Computed properties of Pt5AgZn6 (Cmmm)

The starting structure is a calculated one from the Alexandria database (agm006069610).

How was it computed?
Structure relaxed by r2SCAN in our DFT code. Relaxed separately: PBEsol (our DFT code) and the machine-learned potential PET-OMAD-S.

Computing times, on virtual CPUs of a shared AMD EPYC server
Method | k-points | One run
r2SCAN (our DFT code) | 8×8×5 | 1.9 min on 1 CPU
r2SCAN (VASP) | 8×8×5 | not given
PBEsol (our DFT code) | 8×8×5 | 80 s on 1 CPU
r2SCAN+SOC (our DFT code) | 8×8×5 | 88 s on 4 CPUs
HSE06 (our DFT code) | 8×8×5 | 61 s on 12 CPUs
PET-OMAD-S | n/a | under 1 s on 1 CPU
One run is the wall time to compute the 12-atom cell from scratch, at fixed geometry with those k-points, plus any analysis of its bands, orbitals and charges, which differs between methods.

The density of states is a broadened average over interpolated bands, and can be 20% or more from the value at the Fermi level itself.

Where are the atoms?
The crystal is orthorhombic, Cmmm (No. 65), with a = 4.030 Å, b = 12.086 Å, c = 7.065 Å. Its sites are Zn 4l (0, 1/2, 0.244), 8n (0, 0.1698, 0.247); Ag 2d (0, 0, 1/2); Pt 2a (0, 0, 0), 4i (0, 0.3341, 0), 4j (0, 0.3347, 1/2).

What does the calculation predict?
Property | r2SCAN | PBEsol | PET-OMAD-S
Formation energy (eV/atom) | −0.532 | −0.487 | −0.490
Volume per atom (Å³) | 14.34 | 14.12 | 14.11
Bulk modulus (GPa) | n/a | 187 | 172
Density of states within 0.4 eV of E_F (states/eV per atom) | 0.22 | 0.23 | n/a
Shear modulus (GPa) | n/a | 67 | 61
Debye temperature from elasticity (K) | n/a | 298 | 285
Highest phonon at Γ (cm⁻¹) | n/a | 214 | 211

It has no band gap in r2SCAN. It has none in HSE06 either.

What is known of its stability?
At 0 K, PBEsol finds no imaginary vibration at the zone centre.